Orthorhombic V3PbC from first principles

This crystal was built from V3GeC (Cmcm) by replacing Ge by Pb.

We optimised the atoms and lattice with plane-wave r2SCAN in VASP, keeping the symmetry. For comparison we relaxed it with PBEsol (Quantum ESPRESSO) and the machine-learned potential PET-OMAD-S.

Computing times, on virtual CPUs of a shared Intel Xeon server
Method | k-points | One run
r2SCAN (VASP) | 12×12×4 | not given
r2SCAN (GPAW) | 12×12×4 | 18 min on 8 CPUs
PBEsol (Quantum ESPRESSO) | 12×12×4 | not given
TM (VASP) | 12×12×4 | not given
PET-OMAD-S | n/a | under 1 s on 1 CPU
One run is the wall time to compute the 10-atom cell from scratch, at fixed geometry with those k-points, plus any analysis of its bands, orbitals and charges, which differs between methods.

The formation energy's elemental references include diamond-cubic C. The density of states is a broadened average over interpolated bands, and can be 20% or more from the value at the Fermi level itself.

The crystal is orthorhombic (Cmcm). Its primitive cell in fractional coordinates:
a, b, c = 6.007, 6.007, 7.876 Å; α, β, γ = 90°, 90°, 149.7°
C 0 0 0
C 0 0 0.5
V 0.9714 0.0286 0.25
V 0.0286 0.9714 0.75
V 0.603 0.397 0.055
V 0.397 0.603 0.945
V 0.397 0.603 0.555
V 0.603 0.397 0.445
Pb 0.2624 0.7376 0.25
Pb 0.7376 0.2624 0.75

Method | Formation energy (eV/atom) | Volume per atom (Å³) | Bulk modulus (GPa) | Density of states at E_F (states/eV per atom)
r2SCAN | −0.197 | 14.34 | n/a | 0.63
PBEsol | −0.174 | 14.03 | n/a | 0.75
PET-OMAD-S | −0.160 | 13.98 | 144 | n/a

It has no band gap in r2SCAN, and the states at the Fermi level are mainly V d.

At 0 K, PET-OMAD-S finds a vibration that is very soft or unstable.